Relaxed structures: NiAl

In NiAl, one Al atom in 16 was replaced by Co, Cu or Sb. All runs used one cell of 32 atoms, in which the atoms and the lattice relaxed.

Co substituting for Al in NiAl (Pm-3m), 1 in 16, spin-polarized, relaxed in r2SCAN (our DFT code):
{"group": "Fm-3m", "cell": {"a": 11.441}, "sites": [["Al", "4b", 0, 0, 0.5], ["Al", "8c", 0.25, 0.25, 0.25], ["Al", "24d", 0, 0.25, 0.25], ["Al", "24e", 0, 0, 0.249], ["Co", "4a", 0, 0, 0], ["Ni", "32f", 0.1249, 0.1249, 0.1249], ["Ni", "32f", 0.1249, 0.1249, 0.3751]]}

Co substituting for Al in NiAl (Pm-3m), 1 in 16, spin-polarized, relaxed in PBEsol (Quantum ESPRESSO):
{"group": "Fm-3m", "cell": {"a": 11.414}, "sites": [["Al", "4b", 0, 0, 0.5], ["Al", "8c", 0.25, 0.25, 0.25], ["Al", "24d", 0, 0.25, 0.25], ["Al", "24e", 0, 0, 0.2455], ["Co", "4a", 0, 0, 0], ["Ni", "32f", 0.1243, 0.1243, 0.3757], ["Ni", "32f", 0.125, 0.125, 0.125]]}

Co substituting for Al in NiAl (Pm-3m), 1 in 16, spin-polarized, relaxed in LDA (our DFT code) (doubtful):
{"group": "Fm-3m", "cell": {"a": 11.293}, "sites": [["Al", "4b", 0, 0, 0.5], ["Al", "8c", 0.25, 0.25, 0.25], ["Al", "24d", 0, 0.25, 0.25], ["Al", "24e", 0, 0, 0.2448], ["Co", "4a", 0, 0, 0], ["Ni", "32f", 0.1241, 0.1241, 0.3759], ["Ni", "32f", 0.1251, 0.1251, 0.1251]]}

Co substituting for Al in NiAl (Pm-3m), 1 in 16, spin-polarized, relaxed in r2SCAN+rVV10 (our DFT code):
{"group": "Fm-3m", "cell": {"a": 11.419}, "sites": [["Al", "4b", 0, 0, 0.5], ["Al", "8c", 0.25, 0.25, 0.25], ["Al", "24d", 0, 0.25, 0.25], ["Al", "24e", 0, 0, 0.249], ["Co", "4a", 0, 0, 0], ["Ni", "32f", 0.1249, 0.1249, 0.1249], ["Ni", "32f", 0.1249, 0.1249, 0.3751]]}

Cu substituting for Al in NiAl (Pm-3m), 1 in 16, relaxed in r2SCAN (our DFT code):
{"group": "Fm-3m", "cell": {"a": 11.433}, "sites": [["Al", "4b", 0, 0, 0.5], ["Al", "8c", 0.25, 0.25, 0.25], ["Al", "24d", 0, 0.25, 0.25], ["Al", "24e", 0, 0, 0.2467], ["Cu", "4a", 0, 0, 0], ["Ni", "32f", 0.1246, 0.1246, 0.3754], ["Ni", "32f", 0.1263, 0.1263, 0.1263]]}

Cu substituting for Al in NiAl (Pm-3m), 1 in 16, relaxed in PBEsol (Quantum ESPRESSO):
{"group": "Fm-3m", "cell": {"a": 11.427}, "sites": [["Al", "4b", 0, 0, 0.5], ["Al", "8c", 0.25, 0.25, 0.25], ["Al", "24d", 0, 0.25, 0.25], ["Al", "24e", 0, 0, 0.2464], ["Cu", "4a", 0, 0, 0], ["Ni", "32f", 0.1246, 0.1246, 0.3754], ["Ni", "32f", 0.1263, 0.1263, 0.1263]]}

Cu substituting for Al in NiAl (Pm-3m), 1 in 16, relaxed in LDA (our DFT code):
{"group": "Fm-3m", "cell": {"a": 11.308}, "sites": [["Al", "4b", 0, 0, 0.5], ["Al", "8c", 0.25, 0.25, 0.25], ["Al", "24d", 0, 0.25, 0.25], ["Al", "24e", 0, 0, 0.2461], ["Cu", "4a", 0, 0, 0], ["Ni", "32f", 0.1245, 0.1245, 0.3755], ["Ni", "32f", 0.1263, 0.1263, 0.1263]]}

Cu substituting for Al in NiAl (Pm-3m), 1 in 16, relaxed in r2SCAN+rVV10 (our DFT code):
{"group": "Fm-3m", "cell": {"a": 11.411}, "sites": [["Al", "4b", 0, 0, 0.5], ["Al", "8c", 0.25, 0.25, 0.25], ["Al", "24d", 0, 0.25, 0.25], ["Al", "24e", 0, 0, 0.2467], ["Cu", "4a", 0, 0, 0], ["Ni", "32f", 0.1246, 0.1246, 0.3754], ["Ni", "32f", 0.1262, 0.1262, 0.1262]]}

Sb substituting for Al in NiAl (Pm-3m), 1 in 16, relaxed in r2SCAN (our DFT code):
{"group": "Fm-3m", "cell": {"a": 11.533}, "sites": [["Al", "4b", 0, 0, 0.5], ["Al", "8c", 0.25, 0.25, 0.25], ["Al", "24d", 0, 0.25, 0.25], ["Al", "24e", 0, 0, 0.2554], ["Ni", "32f", 0.1252, 0.1252, 0.3748], ["Ni", "32f", 0.1273, 0.1273, 0.1273], ["Sb", "4a", 0, 0, 0]]}

Sb substituting for Al in NiAl (Pm-3m), 1 in 16, relaxed in PBEsol (Quantum ESPRESSO):
{"group": "Fm-3m", "cell": {"a": 11.528}, "sites": [["Al", "4b", 0, 0, 0.5], ["Al", "8c", 0.25, 0.25, 0.25], ["Al", "24d", 0, 0.25, 0.25], ["Al", "24e", 0, 0, 0.2554], ["Ni", "32f", 0.1253, 0.1253, 0.3747], ["Ni", "32f", 0.1274, 0.1274, 0.1274], ["Sb", "4a", 0, 0, 0]]}

Sb substituting for Al in NiAl (Pm-3m), 1 in 16, relaxed in LDA (our DFT code):
{"group": "Fm-3m", "cell": {"a": 11.409}, "sites": [["Al", "4b", 0, 0, 0.5], ["Al", "8c", 0.25, 0.25, 0.25], ["Al", "24d", 0, 0.25, 0.25], ["Al", "24e", 0, 0, 0.2555], ["Ni", "32f", 0.1253, 0.1253, 0.3747], ["Ni", "32f", 0.1274, 0.1274, 0.1274], ["Sb", "4a", 0, 0, 0]]}

Sb substituting for Al in NiAl (Pm-3m), 1 in 16, relaxed in r2SCAN+rVV10 (our DFT code):
{"group": "Fm-3m", "cell": {"a": 11.511}, "sites": [["Al", "4b", 0, 0, 0.5], ["Al", "8c", 0.25, 0.25, 0.25], ["Al", "24d", 0, 0.25, 0.25], ["Al", "24e", 0, 0, 0.2553], ["Ni", "32f", 0.1253, 0.1253, 0.3747], ["Ni", "32f", 0.1273, 0.1273, 0.1273], ["Sb", "4a", 0, 0, 0]]}

Sb substituting for Al in NiAl (Pm-3m), 1 in 16, relaxed in HSE06 (our DFT code):
{"group": "Fm-3m", "cell": {"a": 11.538}, "sites": [["Al", "4b", 0, 0, 0.5], ["Al", "8c", 0.25, 0.25, 0.25], ["Al", "24d", 0, 0.25, 0.25], ["Al", "24e", 0, 0, 0.2554], ["Ni", "32f", 0.1251, 0.1251, 0.3749], ["Ni", "32f", 0.1271, 0.1271, 0.1271], ["Sb", "4a", 0, 0, 0]]}
